Relaxed structures: GeSi5

In GeSi5, every Ge atom was replaced by C or Sn. Each began in the structure of GeSi5, and the atoms and the lattice relaxed within its symmetry.

GeSi5 (C222), relaxed in r2SCAN (VASP):
{"group": "C222", "cell": {"a": 5.474, "b": 16.42, "c": 5.473}, "sites": [["Ge", "4h", 0, 0.3334, 0.5], ["Si", "2b", 0, 0.5, 0], ["Si", "2d", 0, 0, 0.5], ["Si", "4g", 0, 0.166, 0], ["Si", "4k", 0.25, 0.25, 0.2434], ["Si", "8l", 0.2471, 0.0823, 0.7518]]}

GeSi5 (C222), relaxed in mBEEF (VASP):
{"group": "C222", "cell": {"a": 5.463, "b": 16.409, "c": 5.438}, "sites": [["Ge", "4h", 0, 0.3334, 0.5], ["Si", "2b", 0, 0.5, 0], ["Si", "2d", 0, 0, 0.5], ["Si", "4g", 0, 0.166, 0], ["Si", "4k", 0.25, 0.25, 0.244], ["Si", "8l", 0.2474, 0.0823, 0.7516]]}

CSi5 (C222), relaxed in r2SCAN (VASP):
{"group": "C222", "cell": {"a": 5.06, "b": 15.149, "c": 5.117}, "sites": [["C", "4h", 0, 0.3275, 0.5], ["Si", "2b", 0, 0.5, 0], ["Si", "2d", 0, 0, 0.5], ["Si", "4g", 0, 0.1727, 0], ["Si", "4k", 0.25, 0.25, 0.3023], ["Si", "8l", 0.2186, 0.405, 0.7292]]}

CSi5 (C222), relaxed in PBEsol (VASP):
{"group": "C222", "cell": {"a": 5.052, "b": 15.112, "c": 5.113}, "sites": [["C", "4h", 0, 0.3273, 0.5], ["Si", "2b", 0, 0.5, 0], ["Si", "2d", 0, 0, 0.5], ["Si", "4g", 0, 0.1733, 0], ["Si", "4k", 0.25, 0.25, 0.305], ["Si", "8l", 0.2173, 0.4044, 0.7286]]}

CSi5 (C222), relaxed in mBEEF (VASP):
{"group": "C222", "cell": {"a": 5.044, "b": 15.098, "c": 5.1}, "sites": [["C", "4h", 0, 0.3276, 0.5], ["Si", "2b", 0, 0.5, 0], ["Si", "2d", 0, 0, 0.5], ["Si", "4g", 0, 0.1726, 0], ["Si", "4k", 0.25, 0.25, 0.3021], ["Si", "8l", 0.2188, 0.4051, 0.7292]]}

SnSi5 (C222), relaxed in PBEsol (VASP):
{"group": "C222", "cell": {"a": 5.608, "b": 16.819, "c": 5.624}, "sites": [["Si", "2b", 0, 0.5, 0], ["Si", "2d", 0, 0, 0.5], ["Si", "4g", 0, 0.1625, 0], ["Si", "4k", 0.25, 0.25, 0.2154], ["Si", "8l", 0.2371, 0.0784, 0.7572], ["Sn", "4h", 0, 0.3331, 0.5]]}

SnSi5 (C222), relaxed in mBEEF (VASP):
{"group": "C222", "cell": {"a": 5.601, "b": 16.799, "c": 5.624}, "sites": [["Si", "2b", 0, 0.5, 0], ["Si", "2d", 0, 0, 0.5], ["Si", "4g", 0, 0.163, 0], ["Si", "4k", 0.25, 0.25, 0.2171], ["Si", "8l", 0.2365, 0.0783, 0.758], ["Sn", "4h", 0, 0.3339, 0.5]]}

SnSi5 (C222), held on the lattice of GeSi5, relaxed in r2SCAN (VASP):
{"group": "C222", "cell": {"a": 5.474, "b": 16.42, "c": 5.473}, "sites": [["Si", "2b", 0, 0.5, 0], ["Si", "2d", 0, 0, 0.5], ["Si", "4g", 0, 0.1621, 0], ["Si", "4k", 0.25, 0.25, 0.2132], ["Si", "8l", 0.2372, 0.0781, 0.7572], ["Sn", "4h", 0, 0.3327, 0.5]]}

SnSi5 (C222), held on the lattice of GeSi5, relaxed in PBEsol (VASP):
{"group": "C222", "cell": {"a": 5.47, "b": 16.407, "c": 5.469}, "sites": [["Si", "2b", 0, 0.5, 0], ["Si", "2d", 0, 0, 0.5], ["Si", "4g", 0, 0.1616, 0], ["Si", "4k", 0.25, 0.25, 0.2115], ["Si", "8l", 0.2377, 0.0781, 0.7567], ["Sn", "4h", 0, 0.3322, 0.5]]}

SnSi5 (C222), held on the lattice of GeSi5, relaxed in mBEEF (VASP):
{"group": "C222", "cell": {"a": 5.462, "b": 16.408, "c": 5.441}, "sites": [["Si", "2b", 0, 0.5, 0], ["Si", "2d", 0, 0, 0.5], ["Si", "4g", 0, 0.1622, 0], ["Si", "4k", 0.25, 0.25, 0.2131], ["Si", "8l", 0.2371, 0.0781, 0.7574], ["Sn", "4h", 0, 0.3328, 0.5]]}
